Computed properties of Li2YScI8 (C2/m)

This crystal was derived from LiYI4 (P2/m) by replacing 50% of the Y by Sc in an ordered pattern.

Structure relaxed by HSE06+D3 in the program VASP. Also run on that structure: G0W0@HSE06 (VASP). Relaxed separately: r2SCAN+D3(BJ) (our DFT code).

Computing times, on virtual CPUs of a shared AMD EPYC server
Method | k-points | One run
HSE06+D3 (VASP) | 2×2×2 | not given
r2SCAN+D3(BJ) (our DFT code) | 4×4×4 | 1.7 min on 1 CPU
LAK (VASP) | 4×4×4 | not given
TASK (VASP) | 4×4×4 | not given
PBE0-1/3 (our DFT code) | 2×2×2 | 94 s on 1 CPU
G0W0@HSE06 (VASP) | 2×2×2 | not given
evGW@r2SCAN (VASP) | 2×2×2 | not given
evGW+BSE (VASP) | 3×3×3 | not given
One run is the wall time to compute the 12-atom cell from scratch, at fixed geometry with those k-points, plus any analysis of its bands, orbitals and charges, which differs between methods. Semilocal runs correct the energies, forces and stresses of HSE06+D3 (VASP) for a coarse k-mesh, and a single run's time leaves them out. The time of a method with +BSE in its name includes its semilocal bands and screening, but not the run whose gap it borrows.

The G0W0@HSE06 gap is rough, as its basis and k-mesh aren't fully converged. Spin-orbit coupling is left out of the properties listed below, though the crystal holds I. The formation energy's elemental references include the I2 molecule. HSE06+D3 (VASP): In tests on layered crystals, this functional mostly had a layer's own lattice within 1%, but put the layers 2 to 3% too far apart. The HSE06+D3 k-mesh is coarse, which can put its gap about 0.05 eV off.

The crystal is monoclinic, C2/m (No. 12), with a = 14.670 Å, b = 8.498 Å, c = 8.721 Å, β = 125.3°. Its sites are Li 4e (1/4, 1/4, 0); Sc 2a (0, 0, 0); Y 2b (0, 1/2, 0); I 8j (0.0049, 0.241, 0.245), 4i (0.2369, 0, 0.224), 4i (0.7476, 0, 0.231). Li has 6 I at 2.94 to 3.05 Å; Y has 6 I at 2.97 to 3.04 Å; Sc has 6 I at 2.84 to 2.93 Å.

Property | Method and value
Band gap (eV) | HSE06+D3 gives 2.86, G0W0@HSE06 gives 4.04, r2SCAN+D3(BJ) gives 2.08
Formation energy (eV/atom) | r2SCAN+D3(BJ) gives −1.728
Volume per atom (Å³) | HSE06+D3 gives 36.98, r2SCAN+D3(BJ) gives 35.85

In HSE06+D3 the valence edge is mainly I p; the conduction edge is mainly Sc d. evGW@r2SCAN tends to overestimate gaps. The self-consistent evGW@r2SCAN in the program VASP gives a band gap of 4.91 eV. Excitons were added by the Bethe-Salpeter equation (evGW+BSE, in VASP), on r2SCAN bands moved rigidly to the gap of evGW@r2SCAN. A supercell's folded zone can make an indirect gap and its exciton count as direct. In tests, such excitons' binding energies lay 10 to 90% above those of published calculations. The ions are held still. In a polar crystal their screening weakens the real binding, at times severalfold if it is well under 1 eV. The equation's k-mesh and limited bands can put its refractive index 5% off, or 10% near the absorption edge. Too narrow a borrowed gap puts the excitons too low by as much, and an index too high. In evGW+BSE, the lowest direct exciton's binding energy is 0.87 eV, the lowest bright exciton's energy is 4.07 eV and the mean refractive index at 589 nm is 1.99. The binding energy counts from the smallest direct gap, and that exciton is bright.

At 0 K, HSE06+D3 finds no imaginary vibration at the zone centre.